Crystal record: InGa3AlN5 (Cm)

The starting structure is that of GaN (F-43m), with 1/5 of the Ga replaced by In and 1/5 of the Ga replaced by Al in one ordered arrangement.

How was it computed?
PBE: plane-wave DFT (VASP), gave the structure
SevenNet-l3i5+D3(BJ): machine-learned potential, relaxed for itself

Computing times, on virtual CPUs of a shared server
Method | k-points | One run
PBE (VASP) | 8×8×8 | 2.6 min on 6 CPUs
SevenNet-l3i5+D3(BJ) | n/a | under 1 s on 1 CPU
One run is the wall time to compute the 10-atom cell from scratch, at fixed geometry with those k-points, plus any analysis of its bands, orbitals and charges, which differs between methods.

Where are the atoms?
The crystal is monoclinic (Cm). Its primitive cell in fractional coordinates:
a, b, c = 3.256, 5.658, 7.303 Å; α, β, γ = 75.1°, 102.88°, 106.72°
N 0.6221 0.0654 0.1789
N 0.399 0.4604 0.3376
N 0.2023 0.848 0.5566
N 0.9936 0.261 0.7261
N 0.7848 0.616 0.9536
Al 0.8046 0.4046 0.2046
Ga 0.6034 0.7976 0.4091
Ga 0.395 0.2054 0.5845
Ga 0.1952 0.592 0.7983
In 0.0001 0.9997 0.0005

Al has 4 N at 1.88 to 1.94 Å; In has 4 N at 2.14 to 2.17 Å; Ga has 4 N at 1.95 to 2.00 Å.

What does the calculation predict?
Band gap (eV): PBE gives 1.24
Formation energy (eV/atom): PBE gives −0.507, SevenNet-l3i5+D3(BJ) gives −0.645
Volume per atom (Å³): PBE gives 12.29, SevenNet-l3i5+D3(BJ) gives 12.03
Bulk modulus (GPa): SevenNet-l3i5+D3(BJ) gives 166
Harmonic-mean electron mass (m_e): PBE gives 0.144

In PBE the gap is direct; the valence edge is mainly N p; the conduction edge is mainly N s and Ga s. The tight-binding model GFN1-xTB disagrees on the volume per atom, giving 13.52 Å³.

What is known of its stability?
At 0 K, SevenNet-l3i5+D3(BJ) finds no imaginary vibration in a supercell of 80 atoms.